Relaxed structures: Y8Zn4Ge4AsN15

A second As atom was put on N sites at different distances from the first, in As-doped Y2ZnGeN4. All runs used one cell of 32 atoms, in which the atoms and the lattice relaxed.

Y8Zn4Ge4AsN15 (Cm), relaxed in HSE06:
{"group": "Cm", "cell": {"a": 10.812, "b": 14.062, "c": 8.499, "beta": 127.44}, "sites": [["As", "2a", 0.1862, 0.5, 0.4858], ["Ge", "4b", 0.2163, 0.3558, 0.6896], ["Ge", "4b", 0.2348, 0.1235, 0.7163], ["N", "2a", 0.2306, 0, 0.5988], ["N", "2a", 0.2531, 0, 0.1805], ["N", "2a", 0.2695, 0.5, 0.1478], ["N", "4b", 0.0399, 0.3681, 0.6793], ["N", "4b", 0.047, 0.1235, 0.6781], ["N", "4b", 0.228, 0.238, 0.5903], ["N", "4b", 0.2645, 0.2529, 0.1761], ["N", "4b", 0.3947, 0.3703, 0.9505], ["N", "4b", 0.3986, 0.1234, 0.986], ["Y", "2a", 0.398, 0, 0.5067], ["Y", "2a", 0.4546, 0.5, 0.4733], ["Y", "4b", 0.1195, 0.3754, 0.0016], ["Y", "4b", 0.1284, 0.125, 0.9984], ["Y", "4b", 0.3878, 0.2554, 0.5023], ["Zn", "2a", 0.3782, 0.5, 0.0297], ["Zn", "2a", 0.4201, 0, 0.1361], ["Zn", "4b", 0.395, 0.2525, 0.0856]]}

Y8Zn4Ge4AsN15 (Cm), relaxed in PBEsol:
{"group": "Cm", "cell": {"a": 10.734, "b": 14.029, "c": 8.452, "beta": 127.26}, "sites": [["As", "2a", 0.1856, 0.5, 0.4804], ["Ge", "4b", 0.2159, 0.3568, 0.6878], ["Ge", "4b", 0.2351, 0.1237, 0.7169], ["N", "2a", 0.231, 0, 0.5983], ["N", "2a", 0.2543, 0, 0.1816], ["N", "2a", 0.2699, 0.5, 0.1478], ["N", "4b", 0.0385, 0.3685, 0.6797], ["N", "4b", 0.0452, 0.1229, 0.6786], ["N", "4b", 0.2259, 0.238, 0.587], ["N", "4b", 0.2659, 0.2534, 0.1767], ["N", "4b", 0.3953, 0.3707, 0.9518], ["N", "4b", 0.3987, 0.1234, 0.9895], ["Y", "2a", 0.3979, 0, 0.5075], ["Y", "2a", 0.4563, 0.5, 0.4722], ["Y", "4b", 0.1193, 0.3754, 0.0018], ["Y", "4b", 0.1298, 0.1251, 0.9997], ["Y", "4b", 0.3885, 0.2556, 0.5022], ["Zn", "2a", 0.3786, 0.5, 0.0293], ["Zn", "2a", 0.4204, 0, 0.1371], ["Zn", "4b", 0.3948, 0.2531, 0.0844]]}

Y8Zn4Ge4AsN15 (Cm), relaxed in r2SCAN:
{"group": "Cm", "cell": {"a": 10.805, "b": 14.077, "c": 8.506, "beta": 127.31}, "sites": [["As", "2a", 0.1855, 0.5, 0.4827], ["Ge", "4b", 0.2161, 0.356, 0.689], ["Ge", "4b", 0.235, 0.1235, 0.7174], ["N", "2a", 0.2319, 0, 0.6], ["N", "2a", 0.2539, 0, 0.1809], ["N", "2a", 0.2699, 0.5, 0.1464], ["N", "4b", 0.0398, 0.368, 0.6793], ["N", "4b", 0.0467, 0.1231, 0.6785], ["N", "4b", 0.228, 0.2378, 0.5907], ["N", "4b", 0.2656, 0.2533, 0.1761], ["N", "4b", 0.3941, 0.3704, 0.9506], ["N", "4b", 0.3978, 0.1233, 0.9876], ["Y", "2a", 0.3982, 0, 0.5069], ["Y", "2a", 0.4549, 0.5, 0.4719], ["Y", "4b", 0.119, 0.3754, 0.0012], ["Y", "4b", 0.1288, 0.1251, 0.9989], ["Y", "4b", 0.3881, 0.2557, 0.502], ["Zn", "2a", 0.3786, 0.5, 0.0292], ["Zn", "2a", 0.4205, 0, 0.1373], ["Zn", "4b", 0.3943, 0.2527, 0.0842]]}

Y4Zn2Ge2AsN7 (Cm), close pair, relaxed in HSE06:
{"group": "Cm", "cell": {"a": 10.938, "b": 14.229, "c": 8.644, "beta": 126.91}, "sites": [["As", "2a", 0.1955, 0.5, 0.4986], ["As", "2a", 0.2391, 0.5, 0.134], ["Ge", "4b", 0.2245, 0.3526, 0.6947], ["Ge", "4b", 0.2343, 0.123, 0.7229], ["N", "2a", 0.2415, 0, 0.6178], ["N", "2a", 0.2698, 0, 0.204], ["N", "4b", 0.0418, 0.3589, 0.6655], ["N", "4b", 0.0487, 0.126, 0.682], ["N", "4b", 0.2535, 0.233, 0.6151], ["N", "4b", 0.2538, 0.2515, 0.1656], ["N", "4b", 0.383, 0.1262, 0.9907], ["N", "4b", 0.4051, 0.3679, 0.946], ["Y", "2a", 0.4146, 0, 0.5219], ["Y", "2a", 0.472, 0.5, 0.5051], ["Y", "4b", 0.0718, 0.3483, 0.9554], ["Y", "4b", 0.1456, 0.1194, 0.0092], ["Y", "4b", 0.3816, 0.2594, 0.4894], ["Zn", "2a", 0.3817, 0.5, 0.0102], ["Zn", "2a", 0.4343, 0, 0.1487], ["Zn", "4b", 0.3817, 0.2613, 0.0768]]}

Y4Zn2Ge2AsN7 (Cm), close pair, relaxed in PBEsol:
{"group": "Cm", "cell": {"a": 10.891, "b": 14.183, "c": 8.577, "beta": 126.79}, "sites": [["As", "2a", 0.197, 0.5, 0.4922], ["As", "2a", 0.2336, 0.5, 0.13], ["Ge", "4b", 0.225, 0.3536, 0.6934], ["Ge", "4b", 0.2346, 0.1225, 0.7239], ["N", "2a", 0.2427, 0, 0.6161], ["N", "2a", 0.272, 0, 0.2073], ["N", "4b", 0.0411, 0.3586, 0.6642], ["N", "4b", 0.0469, 0.1247, 0.6811], ["N", "4b", 0.2535, 0.2518, 0.1648], ["N", "4b", 0.2573, 0.2325, 0.6181], ["N", "4b", 0.3828, 0.1257, 0.9949], ["N", "4b", 0.4064, 0.3685, 0.9493], ["Y", "2a", 0.4158, 0, 0.5253], ["Y", "2a", 0.4736, 0.5, 0.499], ["Y", "4b", 0.0689, 0.3467, 0.9531], ["Y", "4b", 0.146, 0.1187, 0.0103], ["Y", "4b", 0.3818, 0.2599, 0.4887], ["Zn", "2a", 0.3824, 0.5, 0.0126], ["Zn", "2a", 0.4345, 0, 0.1511], ["Zn", "4b", 0.3797, 0.2615, 0.0747]]}

Y4Zn2Ge2AsN7 (Cm), close pair, relaxed in r2SCAN:
{"group": "Cm", "cell": {"a": 10.956, "b": 14.242, "c": 8.652, "beta": 127.0}, "sites": [["As", "2a", 0.195, 0.5, 0.4961], ["As", "2a", 0.2383, 0.5, 0.1272], ["Ge", "4b", 0.2244, 0.3522, 0.6943], ["Ge", "4b", 0.2341, 0.1223, 0.724], ["N", "2a", 0.2427, 0, 0.6186], ["N", "2a", 0.2711, 0, 0.2061], ["N", "4b", 0.0422, 0.3583, 0.6653], ["N", "4b", 0.048, 0.1253, 0.6813], ["N", "4b", 0.2546, 0.2517, 0.1653], ["N", "4b", 0.2553, 0.2321, 0.6176], ["N", "4b", 0.3825, 0.1258, 0.9931], ["N", "4b", 0.4055, 0.3677, 0.9467], ["Y", "2a", 0.4156, 0, 0.5242], ["Y", "2a", 0.4698, 0.5, 0.5005], ["Y", "4b", 0.0701, 0.3477, 0.9545], ["Y", "4b", 0.1459, 0.1191, 0.0097], ["Y", "4b", 0.3812, 0.2597, 0.489], ["Zn", "2a", 0.3837, 0.5, 0.0096], ["Zn", "2a", 0.4344, 0, 0.1512], ["Zn", "4b", 0.3809, 0.2613, 0.076]]}

Y4Zn2Ge2AsN7 (P1), middle pair, relaxed in HSE06:
32
Lattice="5.2007 -0.6641 -6.8421 5.3553 -6.8556 -0.5484 -5.3512 -6.8669 -0.8378" pbc="T T T"
N 2.374 -10.841 -7.811
N 7.255 -10.69 -7.481
N 2.382 -7.253 -7.231
N 7.314 -7.268 -7.227
Y 0.165 -6.89 -7.24
Y 5.49 -4.125 -7
Ge 2.568 -10.981 -5.94
N 4.386 -11.082 -5.72
N -1.039 -7.497 -5.505
Ge 7.832 -7.476 -5.462
Ge 2.701 -7.792 -5.439
N 4.538 -7.754 -5.324
Ge 2.553 -3.934 -5.163
N 1.814 -9.443 -5.12
N 4.392 -4.128 -5.069
N 7.287 -5.858 -4.468
Y -0.409 -9.331 -4.404
Y 5.261 -9.62 -4.276
N 2.047 -2.358 -4.25
As 1.859 -5.958 -3.886
Y -1.134 -6.036 -3.776
Y 5.04 -5.919 -3.799
N -0.423 -11.556 -2.567
N -0.807 -8.096 -2.352
As 5.144 -8.059 -1.986
N -0.637 -4.732 -1.801
Zn -2.723 -8.244 -1.598
Zn 2.987 -5.043 -1.294
Zn 2.834 -8.269 -1.18
Y -0.284 -9.929 -1.084
Zn -2.409 -4.662 -0.97
Y -0.171 -6.671 -0.717

Y4Zn2Ge2AsN7 (P1), middle pair, relaxed in PBEsol:
32
Lattice="5.1367 -0.673 -6.7879 5.3216 -6.8399 -0.5301 -5.297 -6.8316 -0.8524" pbc="T T T"
N 2.365 -10.799 -7.784
N 7.19 -10.671 -7.438
N 7.256 -7.262 -7.192
N 2.373 -7.213 -7.182
Y 0.161 -6.818 -7.195
Y 5.437 -4.114 -6.949
Ge 2.545 -10.95 -5.903
N 4.376 -11.071 -5.691
N -1.021 -7.474 -5.476
Ge 2.67 -7.767 -5.375
Ge 7.756 -7.479 -5.413
N 4.518 -7.749 -5.274
N 1.78 -9.423 -5.07
Ge 2.503 -3.957 -5.119
N 4.348 -4.148 -5.031
Y -0.437 -9.317 -4.381
N 7.206 -5.861 -4.419
Y 5.213 -9.624 -4.214
N 2.029 -2.373 -4.188
Y -1.174 -6.03 -3.755
As 1.811 -5.954 -3.798
Y 4.991 -5.918 -3.767
N -0.406 -11.484 -2.586
N -0.816 -8.041 -2.359
As 5.152 -8.018 -1.946
N -0.615 -4.688 -1.832
Zn -2.714 -8.191 -1.595
Zn 2.974 -5.022 -1.3
Zn 2.85 -8.254 -1.164
Y -0.267 -9.863 -1.095
Zn -2.366 -4.631 -0.984
Y -0.162 -6.629 -0.725

Y4Zn2Ge2AsN7 (P1), middle pair, relaxed in r2SCAN:
32
Lattice="5.1783 -0.6763 -6.8397 5.3576 -6.8682 -0.54 -5.3365 -6.8637 -0.8565" pbc="T T T"
N 2.373 -10.851 -7.827
N 7.258 -10.715 -7.49
N 2.377 -7.259 -7.238
N 7.32 -7.292 -7.236
Y 0.155 -6.868 -7.248
Y 5.472 -4.134 -6.996
Ge 2.567 -11.004 -5.952
N 4.389 -11.113 -5.736
N -1.04 -7.513 -5.516
Ge 7.82 -7.506 -5.461
Ge 2.691 -7.806 -5.44
N 4.531 -7.773 -5.332
Ge 2.533 -3.954 -5.163
N 1.813 -9.467 -5.121
N 4.373 -4.145 -5.065
N 7.262 -5.884 -4.469
Y -0.414 -9.354 -4.409
Y 5.238 -9.649 -4.263
N 2.027 -2.376 -4.254
As 1.841 -5.979 -3.873
Y -1.156 -6.054 -3.781
Y 5.021 -5.941 -3.797
N -0.42 -11.538 -2.596
N -0.818 -8.088 -2.364
As 5.173 -8.061 -1.97
N -0.634 -4.721 -1.824
Zn -2.717 -8.239 -1.595
Zn 2.994 -5.037 -1.291
Zn 2.871 -8.283 -1.175
Y -0.259 -9.916 -1.097
Zn -2.39 -4.662 -0.979
Y -0.151 -6.665 -0.731

Y4Zn2Ge2AsN7 (Pm), far pair, relaxed in HSE06:
{"group": "Pm", "cell": {"a": 5.667, "b": 7.133, "c": 6.559, "beta": 90.06}, "sites": [["As", "1b", 0.6407, 0.5, 0.4906], ["Ge", "2c", 0.4899, 0.22, 0.2896], ["N", "1a", 0.1013, 0, 0.8292], ["N", "1a", 0.6178, 0, 0.4002], ["N", "1b", 0.1156, 0.5, 0.8494], ["N", "2c", 0.1649, 0.2358, 0.3237], ["N", "2c", 0.5757, 0.2445, 0.0173], ["Y", "1a", 0.0058, 0, 0.5001], ["Y", "1b", 0.1433, 0.5, 0.5152], ["Y", "2c", 0.986, 0.2497, 0.0064], ["Zn", "1a", 0.4429, 0, 0.9004], ["Zn", "1b", 0.4659, 0.5, 0.9076]]}

Y4Zn2Ge2AsN7 (Pm), far pair, relaxed in PBEsol:
{"group": "Pm", "cell": {"a": 5.647, "b": 7.102, "c": 6.515, "beta": 90.16}, "sites": [["As", "1b", 0.6434, 0.5, 0.4976], ["Ge", "2c", 0.49, 0.2215, 0.2903], ["N", "1a", 0.1038, 0, 0.8291], ["N", "1a", 0.6174, 0, 0.4035], ["N", "1b", 0.1167, 0.5, 0.8493], ["N", "2c", 0.1621, 0.2361, 0.3233], ["N", "2c", 0.575, 0.2453, 0.0142], ["Y", "1a", 0.0051, 0, 0.5002], ["Y", "1b", 0.1457, 0.5, 0.5145], ["Y", "2c", 0.9852, 0.2496, 0.0059], ["Zn", "1a", 0.443, 0, 0.901], ["Zn", "1b", 0.4668, 0.5, 0.9041]]}

Y4Zn2Ge2AsN7 (Pm), far pair, relaxed in r2SCAN:
{"group": "Pm", "cell": {"a": 5.673, "b": 7.135, "c": 6.566, "beta": 90.21}, "sites": [["As", "1a", 0.3574, 0, 0.4901], ["Ge", "2c", 0.5101, 0.2796, 0.2883], ["N", "1a", 0.8829, 0, 0.8513], ["N", "1b", 0.3807, 0.5, 0.3971], ["N", "1b", 0.8971, 0.5, 0.8303], ["N", "2c", 0.4265, 0.2552, 0.0146], ["N", "2c", 0.8347, 0.2645, 0.3246], ["Y", "1a", 0.8557, 0, 0.5165], ["Y", "1b", 0.9949, 0.5, 0.5016], ["Y", "2c", 0.0149, 0.2504, 0.0083], ["Zn", "1a", 0.5344, 0, 0.9072], ["Zn", "1b", 0.5581, 0.5, 0.901]]}
